Relaxed structures: CoPd

The outermost plane of Pd on both faces of a (11-20) film of CoPd was replaced by Fe, Cu or Pt. The film has 12 atoms in its cell. They relaxed, at the in-plane lattice that an earlier step gave it.

A (11-20) film of CoPd, about 8 Å thick, spin-polarized, relaxed in PBEsol (VASP):
12
Lattice="4.1861 0 0 0 4.5945 0 0 0 19.6317" pbc="T T F"
Pd 2.093 0.802 6.397
Co 0 2.117 6.947
Pd 2.093 3.127 7.763
Co 0 4.566 7.878
Pd 2.093 0.823 9.104
Co 0 2.349 9.24
Co 0 0.052 10.391
Pd 2.093 3.12 10.527
Co 0 2.269 11.754
Pd 2.093 0.829 11.869
Co 0 4.414 12.685
Pd 2.093 3.099 13.235

A (11-20) film of CoPd, about 8 Å thick, with Fe for the outermost Pd, spin-polarized, relaxed in PBEsol (VASP):
12
Lattice="4.1861 0 0 0 4.5945 0 0 0 19.8401" pbc="T T F"
Fe 2.093 0.815 6.769
Co 0 2.092 7.005
Pd 2.093 3.128 7.804
Co 0 4.583 7.942
Pd 2.093 0.817 9.253
Co 0 2.349 9.303
Co 0 0.052 10.537
Pd 2.093 3.114 10.587
Co 0 2.286 11.898
Pd 2.093 0.83 12.036
Co 0 4.389 12.835
Fe 2.093 3.113 13.071

A (11-20) film of CoPd, about 8 Å thick, with Cu for the outermost Pd, spin-polarized, relaxed in PBEsol (VASP):
12
Lattice="4.1861 0 0 0 4.5945 0 0 0 19.8401" pbc="T T F"
Cu 2.093 0.808 6.691
Co 0 2.052 7.104
Pd 2.093 3.138 7.8
Co 0 4.558 7.98
Pd 2.093 0.842 9.224
Co 0 2.386 9.347
Co 0 0.089 10.493
Pd 2.093 3.139 10.616
Co 0 2.261 11.86
Pd 2.093 0.84 12.04
Co 0 4.35 12.736
Cu 2.093 3.105 13.149

A (11-20) film of CoPd, about 8 Å thick, with Pt for the outermost Pd, spin-polarized, relaxed in PBEsol (VASP):
12
Lattice="4.1861 0 0 0 4.5945 0 0 0 19.8401" pbc="T T F"
Pt 2.093 0.824 6.56
Co 0 2.098 6.969
Pd 2.093 3.138 7.856
Co 0 4.554 7.973
Pd 2.093 0.819 9.24
Co 0 2.351 9.315
Co 0 0.053 10.525
Pd 2.093 3.116 10.6
Co 0 2.257 11.867
Pd 2.093 0.84 11.984
Co 0 4.396 12.871
Pt 2.093 3.121 13.28
